Monoclinic LiK2Rb2F5 from first principles

LiK2Rb2F5 was built from CsRb4F5 (C2/m) by replacing 50% of the Rb by K in an ordered pattern, then replacing Cs by Li.

Our DFT code relaxed the cell in r2SCAN, with our DFT code's soft PAW datasets, plane waves to 500 eV, Gaussian smearing of 0.02 eV. That geometry also served for the hybrid HSE06 (our DFT code). A copy was also relaxed with PBEsol (our DFT code).

Computing times, on virtual CPUs of a shared AMD EPYC server
Method | k-points | One run
r2SCAN (our DFT code) | 7×7×7 | 1.8 min on 1 CPU
PBEsol (our DFT code) | 7×7×7 | 51 s on 1 CPU
rMS-RPBEl (VASP) | 7×7×7 | not given
r2SCAN+SOC (our DFT code) | 7×7×7 | 2 min on 2 CPUs
HSE06 (our DFT code) | 4×4×4 | 35 s on 2 CPUs
DSH (our DFT code) | 4×4×4 | 76 s on 2 CPUs
HSE06+BSE (VASP) | 5×5×5 | not given
One run is the wall time to compute the 10-atom cell from scratch, at fixed geometry with those k-points, plus any analysis of its bands, orbitals and charges, which differs between methods. One run of DSH (our DFT code) leaves out the run for its permittivity. The time of a method with +BSE in its name includes its semilocal bands and screening, but not the run whose gap it borrows.

A machine-learned potential finds that this structure, once disturbed, distorts and gains at least 29 meV per atom.

data_LiK2Rb2F5
_symmetry_space_group_name_H-M 'C2/m'
_symmetry_Int_Tables_number 12
_cell_length_a 12.118
_cell_length_b 3.8
_cell_length_c 9.168
_cell_angle_alpha 90
_cell_angle_beta 120.38
_cell_angle_gamma 90
loop_
_atom_site_label
_atom_site_fract_x
_atom_site_fract_y
_atom_site_fract_z
F1 0 0 0.5
F2 0.1622 0 0.2251
F3 0.4076 0 0.0938
K1 0.7976 0 0.1824
Rb1 0.6056 0 0.3919
Li1 0 0 0

Rb has 5 F at 2.57 to 2.74 Å; K has 6 F at 2.50 to 2.70 Å; Li has 6 F at 2.00 to 2.56 Å.

Property | r2SCAN | HSE06 | PBEsol
Band gap (eV) | 6.48 | 7.76 | 5.68
Formation energy (eV/atom) | −2.840 | n/a | −2.639
Volume per atom (Å³) | 18.21 | n/a | 18.26
Harmonic-mean electron mass (m_e) | 0.558 | n/a | 0.551
Long-wavelength refractive index | 1.42 | n/a | 1.45
Highest TO phonon at Γ (cm⁻¹) | 381 | n/a | 392

In r2SCAN the valence edge is mainly F p; the conduction edge is mainly Rb s and K s. The hybrid DSH in our DFT code disagrees on the band gap, giving 11.87 eV. Excitons were added by the Bethe-Salpeter equation (HSE06+BSE, in VASP), on PBEsol bands moved rigidly to the gap of HSE06. In tests, such excitons' binding energies lay up to 35% above those of published calculations. The ions are held still. In a polar crystal their screening weakens the real binding, at times severalfold if it is well under 1 eV. The equation's k-mesh and limited bands can put its refractive index 5% off, or 10% near the absorption edge. HSE06's gap is often 1 to 3 eV too narrow in a wide-gap crystal, and about 1 eV in a thin film, which puts the excitons too low by as much, and an index up to 15% too high. In HSE06+BSE, the lowest direct exciton's binding energy is 1.36 eV, the lowest bright exciton's energy is 6.40 eV and the mean refractive index at 589 nm is 1.48. The binding energy counts from the smallest direct gap, and that exciton is bright.

At 0 K, r2SCAN finds it unstable, with imaginary vibration at the zone centre (down to 198i cm⁻¹).